Tetragonal Mn6TaPtN2 from first principles

Mn6TaPtN2 was derived from Mn6RuPtN2 (P4/mmm; itself made from Mn3IrN by substitution) by replacing Ru by Ta.

Structure relaxed by PBE in the program VASP. Also run on that structure: LAK (VASP). Relaxed separately: the machine-learned potential PET-OMat-S.

Computing times, on virtual CPUs of a shared server
Method | k-points | One run
PBE (VASP) | 8×8×4 | 78 s on 16 CPUs
LAK (VASP) | 8×8×4 | 5.2 min on 8 CPUs
PET-OMat-S | n/a | under 1 s on 1 CPU
One run is the wall time to compute the 10-atom cell from scratch, at fixed geometry with those k-points, plus any analysis of its bands, orbitals and charges, which differs between methods.

The density of states is a broadened average over interpolated bands, and can be 20% or more from the value at the Fermi level itself. The formation energy's elemental references include antiferromagnetic fcc Mn. The spins were started parallel, and another order may lie lower.

The crystal is tetragonal (P4/mmm). Its primitive cell in fractional coordinates:
a, b, c = 3.798, 3.798, 7.952 Å; α, β, γ = 90°, 90°, 90°
N 0.5 0.5 0.2495
N 0.5 0.5 0.7505
Mn 0.5 0.5 0
Mn 0.5 0 0.2357
Mn 0 0.5 0.2357
Mn 0.5 0.5 0.5
Mn 0.5 0 0.7643
Mn 0 0.5 0.7643
Ta 0 0 0
Pt 0 0 0.5

At 0 K, PET-OMat-S finds no imaginary vibration in a supercell of 40 atoms.

Property | Method and value
Formation energy (eV/atom) | PET-OMat-S gives −0.311
Spin moment per atom (μB) | LAK gives 1.79
Volume per atom (Å³) | PET-OMat-S gives 11.41
Bulk modulus (GPa) | PET-OMat-S gives 133
Density of states at E_F (states/eV per atom) | LAK gives 0.43